Relaxed structures: TaNbC

Superlattices of TaNbC and TiNbC were built with (0001) interfaces. Each has n planes of Ta and then n of Ti, and n was varied. Each stands free: its atoms and lattice relaxed, so the two kinds of layer share one in-plane lattice. The two pure crystals are given unstrained, in the same structure.

TaTiNb2C2 (P3m1), 1 + 1 superlattice, relaxed in PBE (GPAW):
{"group": "P3m1", "cell": {"a": 3.11, "c": 9.904}, "sites": [["C", "1b", "1/3", "2/3", 0.0026], ["C", "1b", "1/3", "2/3", 0.4997], ["Nb", "1c", "2/3", "1/3", 0.3724], ["Nb", "1c", "2/3", "1/3", 0.8768], ["Ta", "1a", 0, 0, 0.6261], ["Ti", "1a", 0, 0, 0.1224]]}

TaTiNb2C2 (P3m1), 1 + 1 superlattice, relaxed in SCAN (VASP):
{"group": "P3m1", "cell": {"a": 3.099, "c": 9.849}, "sites": [["C", "1b", "1/3", "2/3", 0.0024], ["C", "1b", "1/3", "2/3", 0.5012], ["Nb", "1c", "2/3", "1/3", 0.372], ["Nb", "1c", "2/3", "1/3", 0.8757], ["Ta", "1a", 0, 0, 0.626], ["Ti", "1a", 0, 0, 0.1228]]}

TaTiNb2C2 (P3m1), 2 + 2 superlattice, relaxed in PBE (GPAW):
{"group": "P3m1", "cell": {"a": 3.109, "c": 19.813}, "sites": [["C", "1b", "1/3", "2/3", 0.0023], ["C", "1b", "1/3", "2/3", 0.2506], ["C", "1b", "1/3", "2/3", 0.4989], ["C", "1b", "1/3", "2/3", 0.7508], ["Nb", "1c", "2/3", "1/3", 0.1873], ["Nb", "1c", "2/3", "1/3", 0.4354], ["Nb", "1c", "2/3", "1/3", 0.6872], ["Nb", "1c", "2/3", "1/3", 0.9392], ["Ta", "1a", 0, 0, 0.5619], ["Ta", "1a", 0, 0, 0.8141], ["Ti", "1a", 0, 0, 0.0621], ["Ti", "1a", 0, 0, 0.3103]]}

TiNbC (P3m1), relaxed in PBE (GPAW):
{"group": "P3m1", "cell": {"a": 3.085, "c": 4.938}, "sites": [["C", "1a", 0, 0, 0.0054], ["Nb", "1b", "1/3", "2/3", 0.7498], ["Ti", "1c", "2/3", "1/3", 0.2449]]}
